Relaxed structures: Zr2GeSiO8

One point defect at a time was put into Zr2GeSiO8: O vacancy (next to 1 Si); Si interstitial. The perfect cell has 24 atoms. Its lattice was held, and the atoms relaxed.

A neutral Si interstitial in Zr2GeSiO8 (I-4), 24-atom cell, relaxed in PBE (GPAW):
25
Lattice="-2.4224 -2.4224 -5.3222 2.4224 2.4224 -5.3222 4.8447 -4.8447 0" pbc="T T T"
O 3.541 -4.031 -10.003
O 1.196 -0.761 -9.74
Zr 2.499 -4.766 -8.098
O 4.275 -4.43 -7.397
O 0.995 -1.342 -7.011
Ge 4.721 -2.84 -6.504
O 3.162 -6.19 -6.222
O 1.765 -3.622 -6.2
O 1.723 1.141 -6.232
O 3.232 -1.086 -6.095
Zr 0.051 -4.704 -5.369
Si 2.311 -2.294 -5.377
Zr -0.122 -0.218 -5.376
Si 2.415 2.373 -5.309
O 1.166 -1.612 -4.417
O 3.321 -3.247 -4.328
O 1.094 0.837 -3.66
O 3.701 -5.549 -3.584
O 3.789 -0.777 -3.623
O 1.026 -4.001 -3.541
Si 2.649 -4.243 -3.106
Ge 2.418 0.008 -2.761
Zr -0.068 -2.363 -2.673
O 3.261 -3.131 -1.945
O 1.595 -1.288 -1.822
